Relaxed structures: Pb5HgTe6

One point defect at a time was put into Pb5HgTe6: Te vacancy (site 1 of 2); Te vacancy (site 2 of 2); Pb vacancy (site 3 of 3). The perfect cell has 36 atoms. Its lattice was held, and the atoms relaxed.

Pb5HgTe6 (C2/m), relaxed in r2SCAN:
{"group": "C2/m", "cell": {"a": 7.922, "b": 13.696, "c": 7.947, "beta": 109.58}, "sites": [["Hg", "2d", 0, 0.5, 0.5], ["Pb", "2a", 0, 0, 0], ["Pb", "4g", 0, 0.3297, 0], ["Pb", "4h", 0, 0.1651, 0.5], ["Te", "4i", 0.2437, 0.5, 0.2524], ["Te", "8j", 0.2423, 0.3379, 0.7434]]}

A neutral Te vacancy (site 1 of 2) in Pb5HgTe6 (C2/m), 36-atom cell, relaxed in PBEsol (doubtful: the cell's symmetry or starting geometry may have kept it from a lower structure):
35
Lattice="1.2851 -6.7549 7.3803 1.2851 6.7549 7.3803 -10.4176 0 7.381" pbc="T T T"
Pb -1.254 -2.21 3.672
Pb -1.254 2.21 3.672
Te -3.869 -2.15 5.478
Te -7.665 0 5.466
Te -3.869 2.15 5.478
Pb -2.579 -4.435 7.331
Pb -2.579 4.435 7.331
Pb -2.739 0 7.467
Te -5.102 -4.557 9.236
Te -5.19 0 9.186
Te -5.102 4.557 9.236
Te -1.16 -2.278 9.36
Te -1.16 2.278 9.36
Pb -3.943 -2.202 11.047
Pb -3.943 2.202 11.047
Hg -0.071 0 11.098
Hg -9.199 0 12.064
Te -6.544 -2.164 12.813
Te 1.294 -2.172 12.8
Te -6.544 2.164 12.813
Te 1.294 2.172 12.8
Te -2.527 0 12.904
Pb -5.234 -4.359 14.655
Pb -5.274 0 14.742
Pb -5.234 4.359 14.655
Pb -9.074 -2.406 14.802
Pb -9.074 2.406 14.802
Te -7.765 -4.49 16.533
Te -7.765 4.49 16.533
Te -7.875 0 16.611
Te -0.011 0 16.582
Hg -2.599 0 18.343
Pb -6.486 -2.222 18.416
Pb -6.486 2.222 18.416
Pb -7.781 0 22.087

A neutral Te vacancy (site 2 of 2) in Pb5HgTe6 (C2/m), 36-atom cell, relaxed in PBEsol (doubtful: the cell's symmetry or starting geometry may have kept it from a lower structure):
35
Lattice="1.2851 -6.7549 7.3803 1.2851 6.7549 7.3803 -10.4176 0 7.381" pbc="T T T"
Pb -1.269 2.193 3.734
Hg -5.194 -0.035 3.755
Te 0.013 -4.467 5.544
Te -7.75 0.017 5.544
Te 0.083 -0.011 5.518
Pb -2.584 0.017 7.329
Pb -2.604 -4.443 7.362
Pb -10.408 0.002 7.397
Pb 1.28 2.38 7.364
Pb -2.581 4.415 7.422
Pb 1.133 -2.3 7.472
Pb -6.41 2.22 7.524
Te -1.375 -6.731 9.235
Te -5.259 -0.023 9.181
Te -1.291 2.183 9.242
Te -9.039 -2.187 9.314
Te -1.361 -2.189 9.283
Te -5.177 4.542 9.263
Hg -7.9 0.112 10.896
Pb -0.038 4.533 11.032
Pb -3.862 -2.231 11.1
Pb -3.912 2.221 11.07
Pb -7.794 4.547 11.128
Hg 0.015 0.084 11.177
Te -2.688 -4.506 12.844
Te -2.6 -0.046 12.846
Te -6.607 2.101 12.82
Te 1.239 -2.2 12.869
Te -2.66 4.536 12.884
Pb -5.264 4.345 14.685
Pb -5.205 0.008 14.802
Te -7.854 -4.431 16.604
Te -3.917 2.103 16.551
Te -7.901 0.04 16.681
Pb -6.577 2.129 18.4

A neutral Te vacancy (site 2 of 2) in Pb5HgTe6 (C2/m), 36-atom cell, relaxed in r2SCAN (doubtful: the cell's symmetry or starting geometry may have kept it from a lower structure):
35
Lattice="1.3014 -6.8478 7.4871 1.3014 6.8478 7.4871 -10.5811 0 7.4933" pbc="T T T"
Hg -5.276 -0.051 3.841
Pb -1.266 2.212 3.804
Te 0.037 -4.492 5.647
Te -7.892 0.007 5.615
Te 0.043 -0.008 5.601
Pb -2.631 0.02 7.448
Pb -2.649 -4.531 7.485
Pb -10.57 0.001 7.508
Pb 1.293 2.412 7.469
Pb -2.617 4.498 7.538
Pb 1.137 -2.351 7.614
Pb -6.501 2.234 7.635
Te -5.342 0.003 9.301
Te -1.341 2.247 9.347
Te -1.379 -6.829 9.363
Te -9.203 -2.232 9.421
Te -1.414 -2.248 9.365
Hg -8.016 0.082 11.095
Pb -3.978 2.265 11.23
Pb -0.034 4.588 11.197
Pb -3.858 -2.259 11.264
Pb -7.922 4.606 11.283
Hg 0.006 0.097 11.361
Te -2.737 -4.55 13.023
Te -2.687 -0.047 13.019
Te -6.704 2.171 13.027
Te 1.272 -2.253 13.076
Te -2.7 4.584 13.071
Pb -5.346 4.416 14.901
Pb -5.305 0.014 15.027
Te -7.994 -4.494 16.839
Te -4.001 2.114 16.757
Te -3.972 -2.252 16.863
Te -7.999 0.069 16.946
Pb -6.689 2.159 18.674

A neutral Pb vacancy (site 3 of 3) in Pb5HgTe6 (C2/m), 36-atom cell, relaxed in PBEsol (doubtful: the cell's symmetry or starting geometry may have kept it from a lower structure):
35
Lattice="1.2851 -6.7549 7.3803 1.2851 6.7549 7.3803 -10.4176 0 7.381" pbc="T T T"
Pb -1.249 -2.281 3.702
Pb -1.285 2.239 3.691
Te -4.055 -1.999 5.332
Te 0.062 -0.008 5.511
Te -0.005 4.47 5.555
Pb -2.616 -4.485 7.381
Pb -2.616 0.02 7.381
Pb -2.616 4.454 7.381
Te -1.367 -6.672 9.208
Te -1.342 2.274 9.224
Te -5.227 4.47 9.206
Te -9.089 -2.162 9.272
Te -5.294 -0.008 9.251
Te -9.053 2.139 9.279
Te -5.142 -4.643 9.412
Te -1.177 -1.999 9.429
Pb -3.983 -2.281 11.06
Hg -7.825 -0.077 11.071
Pb -3.947 2.239 11.07
Hg -0.003 0.028 11.184
Te 1.195 2.111 12.73
Te -2.605 -4.481 12.918
Te -6.56 -2.162 12.871
Te -2.58 0.083 12.933
Te -6.596 2.139 12.864
Te -6.455 6.677 12.905
Pb -5.272 -4.457 14.694
Pb -5.289 4.493 14.696
Pb -9.075 -2.262 14.827
Pb -5.277 -0.051 14.758
Pb -9.092 2.298 14.828
Pb -9.087 6.704 14.765
Te -7.909 -0.078 16.617
Hg -2.658 0.028 18.338
Pb -6.539 -2.214 18.451

A neutral Pb vacancy (site 3 of 3) in Pb5HgTe6 (C2/m), 36-atom cell, relaxed in r2SCAN (doubtful: the cell's symmetry or starting geometry may have kept it from a lower structure):
35
Lattice="1.3014 -6.8478 7.4871 1.3014 6.8478 7.4871 -10.5811 0 7.4933" pbc="T T T"
Pb -1.279 2.285 3.809
Te 0.028 -0.078 5.61
Te -3.904 2.357 5.686
Te 0.033 4.51 5.689
Pb -10.504 -0.065 7.523
Pb -2.659 0.039 7.489
Te -1.321 -6.703 9.317
Te -1.414 2.357 9.293
Te -9.238 -2.202 9.398
Te -5.347 -0.078 9.369
Te -9.194 2.146 9.429
Te -5.17 -4.794 9.631
Te -1.146 -1.955 9.663
Hg -7.95 -0.061 11.236
Pb -4.04 2.285 11.169
Pb 0.063 4.489 11.213
Pb -4.081 -2.359 11.252
Hg -0.074 0.04 11.345
Te 1.153 2.054 12.834
Te -2.872 4.893 12.802
Te -6.706 2.146 13.043
Te -6.662 -2.202 13.074
Te -2.697 0.144 13.149
Te -6.637 6.767 13.119
Pb -5.401 4.615 14.832
Pb -5.36 -4.529 14.94
Pb -5.396 -0.065 14.948
Pb -1.358 -2.27 14.976
Pb -1.358 2.209 14.976
Pb -9.238 2.319 15.019
Pb -9.197 -2.233 15.127
Te -4.05 -2.338 16.776
Te -7.962 -0.081 16.84
Hg -2.642 0.04 18.608
Pb -6.649 -2.225 18.723
